Relaxed structures: ScHf5N5

In ScHf5N5, one N atom in 15 (site 1 of 3) was replaced by S, As or Se. All runs used one cell of 33 atoms, in which the atoms and the lattice relaxed.

ScHf5N5 (P-1), relaxed in BEEF-vdW (VASP):
{"group": "P-1", "cell": {"a": 4.549, "b": 5.55, "c": 6.394, "alpha": 106.96, "beta": 90.0, "gamma": 114.18}, "sites": [["Hf", "1b", 0, 0, 0.5], ["Hf", "2i", 0.3307, 0.6612, 0.1629], ["Hf", "2i", 0.3311, 0.6623, 0.6698], ["N", "1d", 0.5, 0, 0], ["N", "2i", 0.1668, 0.3334, 0.3327], ["N", "2i", 0.1691, 0.3383, 0.836], ["Sc", "1a", 0, 0, 0]]}

S substituting for N (site 1 of 3) in ScHf5N5 (P-1), 1 in 15, relaxed in r2SCAN (our DFT code):
{"group": "P-1", "cell": {"a": 7.186, "b": 7.873, "c": 8.554, "alpha": 71.79, "beta": 89.93, "gamma": 69.0}, "sites": [["Hf", "1f", 0.5, 0, 0.5], ["Hf", "2i", 0.0502, 0.1117, 0.609], ["Hf", "2i", 0.1119, 0.2193, 0.2243], ["Hf", "2i", 0.171, 0.3319, 0.8333], ["Hf", "2i", 0.2001, 0.4506, 0.4315], ["Hf", "2i", 0.2815, 0.5547, 0.0578], ["Hf", "2i", 0.373, 0.7957, 0.2608], ["Hf", "2i", 0.4469, 0.8844, 0.8915], ["N", "2i", 0.0625, 0.6136, 0.6126], ["N", "2i", 0.1093, 0.7256, 0.2195], ["N", "2i", 0.1652, 0.8362, 0.8356], ["N", "2i", 0.2178, 0.9469, 0.4419], ["N", "2i", 0.2742, 0.0608, 0.0506], ["N", "2i", 0.3885, 0.2784, 0.2768], ["N", "2i", 0.4496, 0.3878, 0.892], ["S", "1h", 0.5, 0.5, 0.5], ["Sc", "1a", 0, 0, 0], ["Sc", "2i", 0.3232, 0.678, 0.6779]]}

S substituting for N (site 1 of 3) in ScHf5N5 (P-1), 1 in 15, relaxed in PBEsol (our DFT code):
{"group": "P-1", "cell": {"a": 7.149, "b": 7.827, "c": 8.493, "alpha": 71.92, "beta": 89.86, "gamma": 68.88}, "sites": [["Hf", "1f", 0.5, 0, 0.5], ["Hf", "2i", 0.0486, 0.1112, 0.6089], ["Hf", "2i", 0.1126, 0.2176, 0.2255], ["Hf", "2i", 0.171, 0.3322, 0.8333], ["Hf", "2i", 0.2002, 0.4515, 0.4308], ["Hf", "2i", 0.2831, 0.5551, 0.058], ["Hf", "2i", 0.3716, 0.7949, 0.2608], ["Hf", "2i", 0.4475, 0.8829, 0.8928], ["N", "2i", 0.0624, 0.613, 0.6128], ["N", "2i", 0.1082, 0.7253, 0.2193], ["N", "2i", 0.165, 0.8362, 0.8358], ["N", "2i", 0.2189, 0.9468, 0.4424], ["N", "2i", 0.2745, 0.0614, 0.0502], ["N", "2i", 0.3885, 0.2776, 0.2771], ["N", "2i", 0.4484, 0.3881, 0.8914], ["S", "1h", 0.5, 0.5, 0.5], ["Sc", "1a", 0, 0, 0], ["Sc", "2i", 0.3234, 0.6778, 0.6776]]}

S substituting for N (site 1 of 3) in ScHf5N5 (P-1), 1 in 15, relaxed in BEEF-vdW (VASP):
{"group": "P-1", "cell": {"a": 7.215, "b": 7.903, "c": 8.582, "alpha": 71.84, "beta": 89.93, "gamma": 68.95}, "sites": [["Hf", "1f", 0.5, 0, 0.5], ["Hf", "2i", 0.0497, 0.1115, 0.609], ["Hf", "2i", 0.1116, 0.2193, 0.2242], ["Hf", "2i", 0.1709, 0.3321, 0.8333], ["Hf", "2i", 0.2003, 0.4499, 0.4317], ["Hf", "2i", 0.2818, 0.5548, 0.0579], ["Hf", "2i", 0.3728, 0.7959, 0.2606], ["Hf", "2i", 0.4467, 0.8841, 0.8915], ["N", "2i", 0.0623, 0.6133, 0.6123], ["N", "2i", 0.1094, 0.725, 0.22], ["N", "2i", 0.165, 0.8364, 0.8359], ["N", "2i", 0.218, 0.9472, 0.4416], ["N", "2i", 0.2749, 0.0612, 0.0504], ["N", "2i", 0.388, 0.2781, 0.2768], ["N", "2i", 0.4496, 0.3875, 0.892], ["S", "1h", 0.5, 0.5, 0.5], ["Sc", "1a", 0, 0, 0], ["Sc", "2i", 0.3231, 0.6781, 0.678]]}

S substituting for N (site 1 of 3) in ScHf5N5 (P-1), 1 in 15, relaxed in HSE06 (our DFT code):
{"group": "P-1", "cell": {"a": 7.179, "b": 7.861, "c": 8.549, "alpha": 71.81, "beta": 89.89, "gamma": 69.04}, "sites": [["Hf", "1f", 0.5, 0, 0.5], ["Hf", "2i", 0.049, 0.112, 0.6083], ["Hf", "2i", 0.1126, 0.2181, 0.2253], ["Hf", "2i", 0.1709, 0.3319, 0.8329], ["Hf", "2i", 0.1997, 0.4516, 0.4309], ["Hf", "2i", 0.2827, 0.5545, 0.0583], ["Hf", "2i", 0.3721, 0.7953, 0.2606], ["Hf", "2i", 0.4474, 0.8834, 0.8926], ["N", "2i", 0.0635, 0.6131, 0.6131], ["N", "2i", 0.1078, 0.7265, 0.2184], ["N", "2i", 0.1653, 0.836, 0.8354], ["N", "2i", 0.2192, 0.9458, 0.4431], ["N", "2i", 0.2734, 0.0611, 0.0501], ["N", "2i", 0.3895, 0.278, 0.2773], ["N", "2i", 0.4483, 0.3887, 0.8909], ["S", "1h", 0.5, 0.5, 0.5], ["Sc", "1a", 0, 0, 0], ["Sc", "2i", 0.323, 0.6781, 0.678]]}

As substituting for N (site 1 of 3) in ScHf5N5 (P-1), 1 in 15, relaxed in r2SCAN (our DFT code):
{"group": "P-1", "cell": {"a": 7.222, "b": 7.895, "c": 8.588, "alpha": 71.81, "beta": 89.66, "gamma": 69.02}, "sites": [["As", "1h", 0.5, 0.5, 0.5], ["Hf", "1f", 0.5, 0, 0.5], ["Hf", "2i", 0.0498, 0.1117, 0.6084], ["Hf", "2i", 0.111, 0.2197, 0.2228], ["Hf", "2i", 0.1739, 0.3318, 0.8314], ["Hf", "2i", 0.1955, 0.453, 0.4272], ["Hf", "2i", 0.2818, 0.5551, 0.0573], ["Hf", "2i", 0.3682, 0.7992, 0.2571], ["Hf", "2i", 0.4469, 0.885, 0.8914], ["N", "2i", 0.0621, 0.616, 0.6134], ["N", "2i", 0.1068, 0.7267, 0.218], ["N", "2i", 0.1651, 0.8365, 0.8363], ["N", "2i", 0.216, 0.9497, 0.4405], ["N", "2i", 0.2729, 0.0643, 0.0481], ["N", "2i", 0.3858, 0.2779, 0.2749], ["N", "2i", 0.4508, 0.3869, 0.8941], ["Sc", "1a", 0, 0, 0], ["Sc", "2i", 0.3223, 0.6802, 0.6797]]}

As substituting for N (site 1 of 3) in ScHf5N5 (P-1), 1 in 15, relaxed in PBEsol (our DFT code):
{"group": "P-1", "cell": {"a": 7.183, "b": 7.848, "c": 8.528, "alpha": 71.94, "beta": 89.59, "gamma": 68.93}, "sites": [["As", "1h", 0.5, 0.5, 0.5], ["Hf", "1f", 0.5, 0, 0.5], ["Hf", "2i", 0.048, 0.1113, 0.6084], ["Hf", "2i", 0.1119, 0.2178, 0.2241], ["Hf", "2i", 0.1739, 0.3321, 0.8315], ["Hf", "2i", 0.1956, 0.4531, 0.4267], ["Hf", "2i", 0.2831, 0.5555, 0.0578], ["Hf", "2i", 0.3672, 0.7987, 0.257], ["Hf", "2i", 0.4478, 0.8832, 0.8929], ["N", "2i", 0.0625, 0.6151, 0.6134], ["N", "2i", 0.1059, 0.7262, 0.218], ["N", "2i", 0.1649, 0.8367, 0.8366], ["N", "2i", 0.2175, 0.9492, 0.4412], ["N", "2i", 0.2734, 0.0647, 0.0477], ["N", "2i", 0.3861, 0.277, 0.2755], ["N", "2i", 0.4496, 0.3873, 0.8932], ["Sc", "1a", 0, 0, 0], ["Sc", "2i", 0.3224, 0.6804, 0.6798]]}

As substituting for N (site 1 of 3) in ScHf5N5 (P-1), 1 in 15, relaxed in BEEF-vdW (VASP):
{"group": "P-1", "cell": {"a": 7.251, "b": 7.925, "c": 8.617, "alpha": 71.85, "beta": 89.64, "gamma": 68.99}, "sites": [["As", "1h", 0.5, 0.5, 0.5], ["Hf", "1f", 0.5, 0, 0.5], ["Hf", "2i", 0.0492, 0.1117, 0.6084], ["Hf", "2i", 0.1108, 0.2196, 0.2226], ["Hf", "2i", 0.1739, 0.3321, 0.8313], ["Hf", "2i", 0.1956, 0.4521, 0.4273], ["Hf", "2i", 0.282, 0.5551, 0.0576], ["Hf", "2i", 0.3678, 0.7996, 0.2569], ["Hf", "2i", 0.4469, 0.8846, 0.8916], ["N", "2i", 0.0622, 0.6157, 0.6133], ["N", "2i", 0.1066, 0.7262, 0.2183], ["N", "2i", 0.1649, 0.8368, 0.8367], ["N", "2i", 0.2161, 0.95, 0.4403], ["N", "2i", 0.2736, 0.0648, 0.0477], ["N", "2i", 0.3855, 0.2774, 0.2749], ["N", "2i", 0.4508, 0.3866, 0.8942], ["Sc", "1a", 0, 0, 0], ["Sc", "2i", 0.3222, 0.6805, 0.68]]}

As substituting for N (site 1 of 3) in ScHf5N5 (P-1), 1 in 15, relaxed in HSE06 (our DFT code):
{"group": "P-1", "cell": {"a": 7.217, "b": 7.884, "c": 8.579, "alpha": 71.89, "beta": 89.57, "gamma": 69.02}, "sites": [["As", "1h", 0.5, 0.5, 0.5], ["Hf", "1f", 0.5, 0, 0.5], ["Hf", "2i", 0.0484, 0.1118, 0.6077], ["Hf", "2i", 0.1117, 0.2186, 0.2237], ["Hf", "2i", 0.174, 0.3314, 0.8307], ["Hf", "2i", 0.1951, 0.4541, 0.4266], ["Hf", "2i", 0.2832, 0.555, 0.0578], ["Hf", "2i", 0.3674, 0.799, 0.2571], ["Hf", "2i", 0.4476, 0.8837, 0.8926], ["N", "2i", 0.0628, 0.6155, 0.6138], ["N", "2i", 0.1054, 0.7278, 0.217], ["N", "2i", 0.1652, 0.8362, 0.8362], ["N", "2i", 0.2174, 0.9487, 0.4416], ["N", "2i", 0.2723, 0.0644, 0.0476], ["N", "2i", 0.3866, 0.2777, 0.2751], ["N", "2i", 0.4495, 0.3878, 0.893], ["Sc", "1a", 0, 0, 0], ["Sc", "2i", 0.3221, 0.6801, 0.6799]]}

Se substituting for N (site 1 of 3) in ScHf5N5 (P-1), 1 in 15, relaxed in r2SCAN (our DFT code):
{"group": "P-1", "cell": {"a": 7.22, "b": 7.897, "c": 8.586, "alpha": 71.8, "beta": 89.74, "gamma": 68.98}, "sites": [["Hf", "1f", 0.5, 0, 0.5], ["Hf", "2i", 0.0491, 0.112, 0.6085], ["Hf", "2i", 0.1114, 0.22, 0.2233], ["Hf", "2i", 0.1731, 0.3318, 0.8329], ["Hf", "2i", 0.1926, 0.4519, 0.4268], ["Hf", "2i", 0.2818, 0.5546, 0.0582], ["Hf", "2i", 0.3681, 0.8024, 0.255], ["Hf", "2i", 0.4474, 0.8843, 0.8914], ["N", "2i", 0.0653, 0.6148, 0.6126], ["N", "2i", 0.108, 0.7267, 0.2185], ["N", "2i", 0.1647, 0.8374, 0.8366], ["N", "2i", 0.2176, 0.9474, 0.4411], ["N", "2i", 0.273, 0.0638, 0.0481], ["N", "2i", 0.3876, 0.2788, 0.2765], ["N", "2i", 0.4507, 0.3872, 0.8923], ["Sc", "1a", 0, 0, 0], ["Sc", "2i", 0.3199, 0.6818, 0.6818], ["Se", "1h", 0.5, 0.5, 0.5]]}

Se substituting for N (site 1 of 3) in ScHf5N5 (P-1), 1 in 15, relaxed in PBEsol (our DFT code):
{"group": "P-1", "cell": {"a": 7.181, "b": 7.85, "c": 8.526, "alpha": 71.94, "beta": 89.68, "gamma": 68.88}, "sites": [["Hf", "1f", 0.5, 0, 0.5], ["Hf", "2i", 0.0474, 0.1116, 0.6085], ["Hf", "2i", 0.1122, 0.2181, 0.2247], ["Hf", "2i", 0.1731, 0.3321, 0.8328], ["Hf", "2i", 0.1929, 0.4526, 0.4262], ["Hf", "2i", 0.2833, 0.5551, 0.0584], ["Hf", "2i", 0.3668, 0.8014, 0.2551], ["Hf", "2i", 0.4481, 0.8827, 0.8928], ["N", "2i", 0.0652, 0.6141, 0.6126], ["N", "2i", 0.1067, 0.7264, 0.2182], ["N", "2i", 0.1644, 0.8375, 0.8369], ["N", "2i", 0.2188, 0.9473, 0.4417], ["N", "2i", 0.2735, 0.0643, 0.0478], ["N", "2i", 0.3876, 0.2779, 0.2768], ["N", "2i", 0.4494, 0.3876, 0.8916], ["Sc", "1a", 0, 0, 0], ["Sc", "2i", 0.3202, 0.6819, 0.6816], ["Se", "1h", 0.5, 0.5, 0.5]]}

Se substituting for N (site 1 of 3) in ScHf5N5 (P-1), 1 in 15, relaxed in BEEF-vdW (VASP):
{"group": "P-1", "cell": {"a": 7.25, "b": 7.929, "c": 8.616, "alpha": 71.85, "beta": 89.73, "gamma": 68.94}, "sites": [["Hf", "1f", 0.5, 0, 0.5], ["Hf", "2i", 0.0485, 0.1118, 0.6086], ["Hf", "2i", 0.111, 0.2201, 0.2231], ["Hf", "2i", 0.1732, 0.332, 0.8328], ["Hf", "2i", 0.1927, 0.4513, 0.4267], ["Hf", "2i", 0.2821, 0.5547, 0.0583], ["Hf", "2i", 0.3675, 0.8028, 0.2547], ["Hf", "2i", 0.4473, 0.8839, 0.8915], ["N", "2i", 0.0652, 0.6146, 0.6123], ["N", "2i", 0.1078, 0.7262, 0.2188], ["N", "2i", 0.1644, 0.8378, 0.837], ["N", "2i", 0.2176, 0.9478, 0.4408], ["N", "2i", 0.2737, 0.0642, 0.0478], ["N", "2i", 0.3871, 0.2784, 0.2765], ["N", "2i", 0.4508, 0.3869, 0.8923], ["Sc", "1a", 0, 0, 0], ["Sc", "2i", 0.3198, 0.6821, 0.6821], ["Se", "1h", 0.5, 0.5, 0.5]]}

Se substituting for N (site 1 of 3) in ScHf5N5 (P-1), 1 in 15, relaxed in HSE06 (our DFT code):
{"group": "P-1", "cell": {"a": 7.213, "b": 7.885, "c": 8.579, "alpha": 71.84, "beta": 89.68, "gamma": 69.01}, "sites": [["Hf", "1f", 0.5, 0, 0.5], ["Hf", "2i", 0.0478, 0.1123, 0.6078], ["Hf", "2i", 0.1121, 0.219, 0.2243], ["Hf", "2i", 0.173, 0.3315, 0.8322], ["Hf", "2i", 0.1923, 0.4531, 0.4264], ["Hf", "2i", 0.2831, 0.5544, 0.0587], ["Hf", "2i", 0.3671, 0.8019, 0.2551], ["Hf", "2i", 0.448, 0.8833, 0.8926], ["N", "2i", 0.0661, 0.6143, 0.6131], ["N", "2i", 0.1064, 0.7278, 0.2173], ["N", "2i", 0.1648, 0.8371, 0.8364], ["N", "2i", 0.219, 0.9463, 0.4423], ["N", "2i", 0.2723, 0.0639, 0.0476], ["N", "2i", 0.3885, 0.2785, 0.2769], ["N", "2i", 0.4495, 0.3881, 0.8912], ["Sc", "1a", 0, 0, 0], ["Sc", "2i", 0.3198, 0.6817, 0.6819], ["Se", "1h", 0.5, 0.5, 0.5]]}
